Crystal record: CoPtAgAl (F-43m)

CoPtAgAl was modelled from RuPtAgAl (I-4m2; itself made from Co2NiAl by substitution) by replacing Ru by Co.

Method
PBEsol: plane-wave DFT (our DFT code), gave the structure
PET-OMat-S: machine-learned potential, relaxed for itself
r2SCAN: meta-GGA DFT (our DFT code), relaxed for itself
AM05: plane-wave DFT (VASP), relaxed for itself

Computing times, on virtual CPUs of a shared Intel Xeon (Granite Rapids) server
Method | k-points | One run
PBEsol (our DFT code) | 12×12×12 | 2.2 min on 1 CPU
AM05 (VASP) | 12×12×12 | not given
r2SCAN (our DFT code) | 12×12×12 | 2.3 min on 2 CPUs
PET-OMat-S | n/a | under 1 s on 1 CPU
One run is the wall time to compute the 4-atom cell from scratch, at fixed geometry with those k-points, plus any analysis of its bands, orbitals and charges, which differs between methods.

The density of states is a broadened average over interpolated bands, and can be 20% or more from the value at the Fermi level itself. The Fermi velocity is from interpolated bands, which at times puts it 10 to 20% too low. The spins were started parallel, and another order may lie lower.

Structure
Cubic, F-43m (No. 216), with a = 6.064 Å
Al 4a (0, 0, 0)
Co 4c (1/4, 1/4, 1/4)
Ag 4b (0, 0, 1/2)
Pt 4d (1/4, 1/4, 3/4)

Properties
Property | PBEsol | PET-OMat-S | r2SCAN | AM05
Formation energy (eV/atom) | −0.183 | −0.195 | n/a | −0.193
Spin moment per atom (μB) | 0.19 | n/a | 0.42 | 0.06
Volume per atom (Å³) | 13.94 | 14.46 | n/a | 13.79
Density of states at E_F (states/eV per atom) | 0.88 | n/a | 0.41 | 0.66
Mean Fermi velocity (10⁵ m/s) | 3.2 | n/a | 8.1 | 3.1

It has no band gap in PBEsol, and the states at the Fermi level are mainly Co d. With 16×16×16 k-points in place of 12×12×12, PBEsol gives a spin moment per atom of 0.06 μB and a density of states at E_F of 0.67 states/eV per atom.

Stability
At 0 K, PET-OMat-S finds almost no stiffness against one strain.